Relaxed structures: VSn2S6

In VSn2S6, every V atom was replaced by Ti, Zr, Nb or Ta. Each began in the structure of VSn2S6, and the atoms and the lattice relaxed within its symmetry.

VSn2S6 (R-3), relaxed in r2SCAN+D3(BJ):
{"group": "R-3", "cell": {"a": 6.228, "c": 17.158}, "sites": [["S", "18f", 0.0011, 0.6908, 0.5814], ["Sn", "6c", 0, 0, 0.1672], ["V", "3b", 0, 0, 0.5]]}

VSn2S6 (R-3), relaxed in HSE06+D3(BJ):
{"group": "R-3", "cell": {"a": 6.152, "c": 16.586}, "sites": [["S", "18f", 0.0022, 0.6928, 0.5839], ["Sn", "6c", 0, 0, 0.1678], ["V", "3b", 0, 0, 0.5]]}

TiSn2S6 (R-3), relaxed in r2SCAN+D3(BJ):
{"group": "R-3", "cell": {"a": 6.242, "c": 17.631}, "sites": [["S", "18f", 0.0001, 0.3221, 0.5812], ["Sn", "6c", 0, 0, 0.1667], ["Ti", "3b", 0, 0, 0.5]]}

TiSn2S6 (R-3), relaxed in rVV10:
{"group": "R-3", "cell": {"a": 6.377, "c": 17.224}, "sites": [["S", "18f", 0.0002, 0.3185, 0.5841], ["Sn", "6c", 0, 0, 0.1668], ["Ti", "3b", 0, 0, 0.5]]}

TiSn2S6 (R-3), relaxed in HSE06+D3(BJ):
{"group": "R-3", "cell": {"a": 6.167, "c": 17.045}, "sites": [["S", "18f", 0.0004, 0.6787, 0.5838], ["Sn", "6c", 0, 0, 0.1669], ["Ti", "3b", 0, 0, 0.5]]}

ZrSn2S6 (R-3), relaxed in rVV10:
{"group": "R-3", "cell": {"a": 6.483, "c": 17.625}, "sites": [["S", "18f", 0.0003, 0.668, 0.2507], ["Sn", "6c", 0, 0, 0.1661], ["Zr", "3b", 0, 0, 0.5]]}

ZrSn2S6 (R-3), relaxed in HSE06+D3(BJ):
{"group": "R-3", "cell": {"a": 6.296, "c": 17.243}, "sites": [["S", "18f", 0.0013, 0.6637, 0.4157], ["Sn", "6c", 0, 0, 0.1661], ["Zr", "3b", 0, 0, 0.5]]}

NbSn2S6 (R-3), relaxed in r2SCAN+D3(BJ):
{"group": "R-3", "cell": {"a": 6.341, "c": 17.455}, "sites": [["Nb", "3b", 0, 0, 0.5], ["S", "18f", 0.0001, 0.6793, 0.4183], ["Sn", "6c", 0, 0, 0.1666]]}

NbSn2S6 (R-3), relaxed in HSE06+D3(BJ):
{"group": "R-3", "cell": {"a": 6.265, "c": 16.827}, "sites": [["Nb", "3b", 0, 0, 0.5], ["S", "18f", 0, 0.6795, 0.5845], ["Sn", "6c", 0, 0, 0.1667]]}

TaSn2S6 (R-3), relaxed in r2SCAN+D3(BJ):
{"group": "R-3", "cell": {"a": 6.341, "c": 17.532}, "sites": [["S", "18f", 0.0003, 0.6824, 0.5813], ["Sn", "6c", 0, 0, 0.1668], ["Ta", "3b", 0, 0, 0.5]]}

TaSn2S6 (R-3), relaxed in HSE06+D3(BJ):
{"group": "R-3", "cell": {"a": 6.272, "c": 16.883}, "sites": [["S", "18f", 0.0005, 0.6816, 0.5842], ["Sn", "6c", 0, 0, 0.1669], ["Ta", "3b", 0, 0, 0.5]]}

TaSn2S6 (R-3), held on the lattice of VSn2S6, relaxed in r2SCAN+D3(BJ):
{"group": "R-3", "cell": {"a": 6.228, "c": 17.159}, "sites": [["S", "18f", 0.0003, 0.6815, 0.5842], ["Sn", "6c", 0, 0, 0.1668], ["Ta", "3b", 0, 0, 0.5]]}

TaSn2S6 (R-3), held on the lattice of VSn2S6, relaxed in rVV10:
{"group": "R-3", "cell": {"a": 6.388, "c": 16.643}, "sites": [["S", "18f", 0.0013, 0.6858, 0.5875], ["Sn", "6c", 0, 0, 0.1673], ["Ta", "3b", 0, 0, 0.5]]}

TaSn2S6 (R-3), held on the lattice of VSn2S6, relaxed in HSE06+D3(BJ):
{"group": "R-3", "cell": {"a": 6.152, "c": 16.587}, "sites": [["S", "18f", 0.0004, 0.6807, 0.5869], ["Sn", "6c", 0, 0, 0.1668], ["Ta", "3b", 0, 0, 0.5]]}
